Crystal record: Pb6Se5Te (P-6m2)

This crystal was built from Cd6Se5Te (P3m1; itself made from CdSe by substitution) by replacing Cd by Pb.

The DFT code relaxed the cell in PBEsol, with the DFT code's soft PAW datasets, plane waves to 420 eV, Gaussian smearing of 0.02 eV. That geometry also served for the hybrid PBE0. A copy was also relaxed with the machine-learned potential PET-OMat-S and r2SCAN.

Computing times, on virtual CPUs of a shared Intel Xeon (Granite Rapids) server
Method | k-points | One run
PBEsol | 6×6×1 | 2.3 min on 1 CPU
r2SCAN | 6×6×1 | 1.8 min on 1 CPU
PBE0 | 4×4×1 | 2.4 min on 4 CPUs
PET-OMat-S | n/a | under 1 s on 1 CPU
One run is the wall time to compute the 12-atom cell from scratch, at fixed geometry with those k-points, plus any analysis of its bands, orbitals and charges, which differs between methods.

The cell's proportions changed by 39% as it relaxed. Spin-orbit coupling is left out of the properties listed below, though the crystal holds Pb and Te.

data_Pb6Se5Te
_symmetry_space_group_name_H-M 'P-6m2'
_symmetry_Int_Tables_number 187
_cell_length_a 5.213
_cell_length_b 5.213
_cell_length_c 18.332
_cell_angle_alpha 90
_cell_angle_beta 90
_cell_angle_gamma 120
loop_
_atom_site_label
_atom_site_fract_x
_atom_site_fract_y
_atom_site_fract_z
Se1 0 0 0.1639
Se2 0.6667 0.3333 0.3317
Se3 0.6667 0.3333 0
Pb1 0 0 0.327
Pb2 0.6667 0.3333 0.1658
Pb3 0 0 0
Pb4 0.6667 0.3333 0.5
Te1 0 0 0.5

Band gap (eV): PBEsol gives 0.77, PBE0 gives 1.73, r2SCAN gives 1.16
Formation energy (eV/atom): PBEsol gives −0.391, PET-OMat-S gives −0.457, r2SCAN gives −0.535
Volume per atom (Å³): PBEsol gives 35.96, PET-OMat-S gives 38.06, r2SCAN gives 37.15
Bulk modulus (GPa): PET-OMat-S gives 36
Harmonic-mean electron mass (m_e): PBEsol gives 0.207, r2SCAN gives 0.248
Harmonic-mean hole mass (m_e): PBEsol gives 0.28, r2SCAN gives 0.32

In PBEsol the gap is direct; the valence edge is mainly Te p, Pb s and Se p; the conduction edge is mainly Pb p.

The polar vibrations of monochalcogenides of Ge, Sn or Pb are sensitive to the pseudopotential, the basis and, with a narrow gap or none, the k-mesh. Under one functional, two programs can differ on them by tens of cm⁻¹, and even on whether the cell is stable, so a difference between methods needn't come from the functional. At 0 K, PBEsol finds almost no stiffness against one strain.